Relaxed structures: Hf3Zr3Ti2O16

In Hf3Zr3Ti2O16, every Ti atom was replaced by Si or Ge. Each began in the structure of Hf3Zr3Ti2O16, and the atoms and the lattice relaxed within its symmetry.

Hf3Zr3Si2O16 (C2), held on the lattice of Hf3Zr3Ti2O16, relaxed in PBE (GPAW):
{"group": "C2", "cell": {"a": 11.516, "b": 5.072, "c": 10.108, "beta": 114.16}, "sites": [["Hf", "2b", 0, 0.4978, 0.5], ["Hf", "4c", 0.2497, 0.0138, 0.6272], ["O", "4c", 0.0824, 0.1929, 0.6837], ["O", "4c", 0.0834, 0.1985, 0.1881], ["O", "4c", 0.0834, 0.7941, 0.8893], ["O", "4c", 0.0845, 0.7887, 0.3897], ["O", "4c", 0.1615, 0.3127, 0.9829], ["O", "4c", 0.1619, 0.3103, 0.4831], ["O", "4c", 0.1631, 0.687, 0.6731], ["O", "4c", 0.1637, 0.69, 0.1727], ["Si", "4c", 0.0008, 0.9949, 0.2513], ["Zr", "2a", 0, 0.5034, 0], ["Zr", "4c", 0.2493, 0.0166, 0.1267]]}
